Relaxed structures: RuIr

Films of RuIr with (11-20) faces were cut to different thicknesses. Each has the bulk's composition, and bare surfaces. The in-plane lattice was held at the bulk's, and all atoms relaxed.

The (11-20) surface of RuIr (P-6m2), 5.4 Å film, relaxed in PBE (CP2K):
8
Lattice="4.738 0 0 0 4.3529 0 0 0 17.062" pbc="T T F"
Ir 2.469 0 6.609
Ru 3.831 2.176 6.598
Ir 0.098 0 7.817
Ru 1.499 2.176 7.865
Ir 2.467 0 9.245
Ru 3.868 2.176 9.197
Ir 0.1 0 10.453
Ru 1.462 2.176 10.464

The (11-20) surface of RuIr (P-6m2), 8.1 Å film, relaxed in PBE (CP2K):
12
Lattice="4.738 0 0 0 4.3529 0 0 0 19.7699" pbc="T T F"
Ir 2.446 0 6.616
Ru 3.883 2.176 6.572
Ir 0.08 0 7.82
Ru 1.499 2.176 7.821
Ir 2.377 0 9.203
Ru 3.929 2.176 9.183
Ir 0.008 0 10.567
Ru 1.56 2.176 10.587
Ir 2.449 0 11.949
Ru 3.868 2.176 11.949
Ir 0.077 0 13.153
Ru 1.514 2.176 13.198

The (11-20) surface of RuIr (P-6m2), 9.5 Å film, relaxed in PBE (CP2K):
14
Lattice="4.738 0 0 0 4.3529 0 0 0 21.1239" pbc="T T F"
Ir 2.444 0 6.596
Ru 3.876 2.176 6.565
Ir 0.076 0 7.806
Ru 1.511 2.176 7.819
Ir 2.381 0 9.21
Ru 3.94 2.176 9.171
Ir 4.733 0 10.562
Ru 1.557 2.176 10.562
Ir 2.381 0 11.914
Ru 3.94 2.176 11.953
Ir 0.076 0 13.318
Ru 1.511 2.176 13.305
Ir 2.444 0 14.528
Ru 3.876 2.176 14.559
